Relaxed structures: GaAlSb2

In GaAlSb2, one Sb atom in 32 (next to 1 Al and 3 Ga) was replaced by Ge or As. All runs used one cell of 64 atoms, in which the atoms and the lattice relaxed.

Ge substituting for Sb (next to 1 Al and 3 Ga) in GaAlSb2 (R3m), 1 in 32, relaxed in PBE:
{"group": "R3m", "cell": {"a": 17.548, "c": 21.495}, "sites": [["Al", "3a", 0, 0, 0.7567], ["Al", "9b", 0.001, 0.5005, 0.7494], ["Al", "9b", 0.0834, 0.1669, 0.4166], ["Al", "9b", 0.166, 0.083, 0.0829], ["Al", "18c", 0.0839, 0.417, 0.4169], ["Ga", "3a", 0, 0, 0.25], ["Ga", "9b", 0.0771, 0.1542, 0.9141], ["Ga", "9b", 0.1665, 0.0833, 0.5842], ["Ga", "9b", 0.1671, 0.3342, 0.5831], ["Ga", "18c", 0.0829, 0.4155, 0.9167], ["Ge", "3a", 0, 0, 0.8737], ["Sb", "3a", 0, 0, 0.375], ["Sb", "9b", 0, 0.5, 0.875], ["Sb", "9b", 0.083, 0.166, 0.04], ["Sb", "9b", 0.0834, 0.1668, 0.542], ["Sb", "9b", 0.165, 0.0825, 0.7092], ["Sb", "9b", 0.1667, 0.3334, 0.7083], ["Sb", "9b", 0.167, 0.0835, 0.2084], ["Sb", "18c", 0.0009, 0.2482, 0.8755], ["Sb", "18c", 0.0831, 0.4164, 0.0417]]}

As substituting for Sb (next to 1 Al and 3 Ga) in GaAlSb2 (R3m), 1 in 32, relaxed in PBE:
{"group": "R3m", "cell": {"a": 17.553, "c": 21.488}, "sites": [["Al", "3a", 0, 0, 0.4929], ["Al", "9b", 0.0832, 0.1665, 0.167], ["Al", "9b", 0.1666, 0.0833, 0.8335], ["Al", "9b", 0.1671, 0.3342, 0.834], ["Al", "18c", 0.0001, 0.2499, 0.5002], ["As", "3a", 0, 0, 0.3749], ["Ga", "3a", 0, 0, 0], ["Ga", "9b", 0.0001, 0.5001, 0.0001], ["Ga", "9b", 0.083, 0.1659, 0.6658], ["Ga", "9b", 0.1584, 0.0792, 0.3356], ["Ga", "18c", 0.001, 0.251, 0], ["Sb", "3a", 0, 0, 0.8749], ["Sb", "9b", 0, 0.5, 0.875], ["Sb", "9b", 0.0001, 0.5001, 0.3748], ["Sb", "9b", 0.0825, 0.1649, 0.54], ["Sb", "9b", 0.0834, 0.1668, 0.0417], ["Sb", "9b", 0.1654, 0.0827, 0.2097], ["Sb", "9b", 0.1667, 0.0833, 0.7082], ["Sb", "18c", 0.0001, 0.2481, 0.3751], ["Sb", "18c", 0.0001, 0.2501, 0.8749]]}
